Relaxed structures: LaYO3

In LaYO3, every Y atom was replaced by Sc or Lu. Each began in the structure of LaYO3, and the atoms and the lattice relaxed within its symmetry.

LaScO3 (P21/m), held on the lattice of LaYO3, relaxed in PBE (VASP):
{"group": "P2_1/m", "cell": {"a": 5.986, "b": 3.787, "c": 6.691, "beta": 90.88}, "sites": [["La", "2e", 0.2515, 0.75, 0.3826], ["O", "2e", 0.0827, 0.25, 0.212], ["O", "2e", 0.3327, 0.25, 0.623], ["O", "2e", 0.3647, 0.75, 0.0381], ["Sc", "2e", 0.2788, 0.25, 0.9366]]}
